Relaxed structures: Fe6CoPt

Biaxial strain was applied to Fe6CoPt in the (001) plane. Positive strain is tensile. The atoms and the rest of the lattice relaxed, so that the only stress is the imposed one.

Fe6CoPt (P4/mmm), +1% biaxial strain in the (001) plane, spin-polarized, relaxed in PBEsol (VASP):
{"group": "P4/mmm", "cell": {"a": 4.086, "c": 5.682}, "sites": [["Co", "1d", 0.5, 0.5, 0.5], ["Fe", "1a", 0, 0, 0], ["Fe", "1b", 0, 0, 0.5], ["Fe", "4i", 0, 0.5, 0.263], ["Pt", "1c", 0.5, 0.5, 0]]}

Fe6CoPt (P4/mmm), +2% biaxial strain in the (001) plane, spin-polarized, relaxed in PBEsol (VASP):
{"group": "P4/mmm", "cell": {"a": 4.126, "c": 5.61}, "sites": [["Co", "1d", 0.5, 0.5, 0.5], ["Fe", "1a", 0, 0, 0], ["Fe", "1b", 0, 0, 0.5], ["Fe", "4i", 0, 0.5, 0.2626], ["Pt", "1c", 0.5, 0.5, 0]]}

Fe6CoPt (P4/mmm), +3% biaxial strain in the (001) plane, spin-polarized, relaxed in PBEsol (VASP):
{"group": "P4/mmm", "cell": {"a": 4.166, "c": 5.547}, "sites": [["Co", "1d", 0.5, 0.5, 0.5], ["Fe", "1a", 0, 0, 0], ["Fe", "1b", 0, 0, 0.5], ["Fe", "4i", 0, 0.5, 0.2622], ["Pt", "1c", 0.5, 0.5, 0]]}

Fe6CoPt (P4/mmm), +3% biaxial strain in the (001) plane, other dimensions held, spin-polarized, relaxed in PBEsol (VASP):
{"group": "P4/mmm", "cell": {"a": 4.166, "c": 5.758}, "sites": [["Co", "1d", 0.5, 0.5, 0.5], ["Fe", "1a", 0, 0, 0], ["Fe", "1b", 0, 0, 0.5], ["Fe", "4i", 0, 0.5, 0.2625], ["Pt", "1c", 0.5, 0.5, 0]]}
